Relaxed structures: BaGeO3

The crystal structure of BaGeO3 was changed from P63/mmc to P63mc or R-3m. The composition was held, and the atoms and the lattice relaxed within each structure's symmetry.

BaGeO3 (P63/mmc), relaxed in PBEsol (Quantum ESPRESSO):
{"group": "P6_3/mmc", "cell": {"a": 5.712, "c": 4.919}, "sites": [["Ba", "2d", "1/3", "2/3", 0.75], ["Ge", "2a", 0, 0, 0], ["O", "6h", 0.1488, 0.2977, 0.25]]}
